Relaxed structures: AlGaPSb

In AlGaPSb, every Ga atom was replaced by B or In. Each began in the structure of AlGaPSb, and the atoms and the lattice relaxed within its symmetry.

AlBPSb (Pm), relaxed in PBEsol (VASP):
{"group": "Pm", "cell": {"a": 6.162, "b": 3.671, "c": 6.723, "beta": 90.79}, "sites": [["Al", "1a", 0.0184, 0, 0.9393], ["Al", "1a", 0.4789, 0, 0.6232], ["B", "1b", 0.5243, 0.5, 0.0785], ["B", "1b", 0.977, 0.5, 0.3673], ["P", "1a", 0.4098, 0, 0.9639], ["P", "1b", 0.8495, 0.5, 0.0993], ["Sb", "1a", 0.8944, 0, 0.552], ["Sb", "1b", 0.3474, 0.5, 0.3765]]}

AlInPSb (Pm), relaxed in r2SCAN (VASP):
{"group": "Pm", "cell": {"a": 6.961, "b": 4.232, "c": 7.378, "beta": 90.86}, "sites": [["Al", "1a", 0.5216, 0, 0.6127], ["Al", "1a", 0.9808, 0, 0.9303], ["In", "1b", 0.0178, 0.5, 0.3934], ["In", "1b", 0.4802, 0.5, 0.0613], ["P", "1a", 0.6343, 0, 0.9167], ["P", "1b", 0.1046, 0.5, 0.0575], ["Sb", "1a", 0.1421, 0, 0.6057], ["Sb", "1b", 0.619, 0.5, 0.4225]]}

AlInPSb (Pm), relaxed in PBEsol (VASP):
{"group": "Pm", "cell": {"a": 6.927, "b": 4.223, "c": 7.346, "beta": 90.89}, "sites": [["Al", "1a", 0.5231, 0, 0.6133], ["Al", "1a", 0.9803, 0, 0.9307], ["In", "1b", 0.0187, 0.5, 0.3923], ["In", "1b", 0.4791, 0.5, 0.0609], ["P", "1a", 0.6332, 0, 0.9194], ["P", "1b", 0.1047, 0.5, 0.0565], ["Sb", "1a", 0.142, 0, 0.6053], ["Sb", "1b", 0.6193, 0.5, 0.4216]]}

AlInPSb (Pm), held on the lattice of AlGaPSb, relaxed in r2SCAN (VASP):
{"group": "Pm", "cell": {"a": 6.716, "b": 4.093, "c": 7.113, "beta": 90.18}, "sites": [["Al", "1a", 0.5255, 0, 0.6151], ["Al", "1a", 0.9797, 0, 0.9321], ["In", "1b", 0.0196, 0.5, 0.3911], ["In", "1b", 0.4762, 0.5, 0.0609], ["P", "1a", 0.6342, 0, 0.9215], ["P", "1b", 0.1032, 0.5, 0.0525], ["Sb", "1a", 0.1437, 0, 0.6061], ["Sb", "1b", 0.6184, 0.5, 0.4207]]}

AlInPSb (Pm), held on the lattice of AlGaPSb, relaxed in PBEsol (VASP):
{"group": "Pm", "cell": {"a": 6.686, "b": 4.084, "c": 7.096, "beta": 90.2}, "sites": [["Al", "1a", 0.5277, 0, 0.6168], ["Al", "1a", 0.9789, 0, 0.9313], ["In", "1b", 0.021, 0.5, 0.389], ["In", "1b", 0.4747, 0.5, 0.0618], ["P", "1a", 0.6326, 0, 0.9253], ["P", "1b", 0.1028, 0.5, 0.0504], ["Sb", "1a", 0.1438, 0, 0.6049], ["Sb", "1b", 0.6189, 0.5, 0.4205]]}
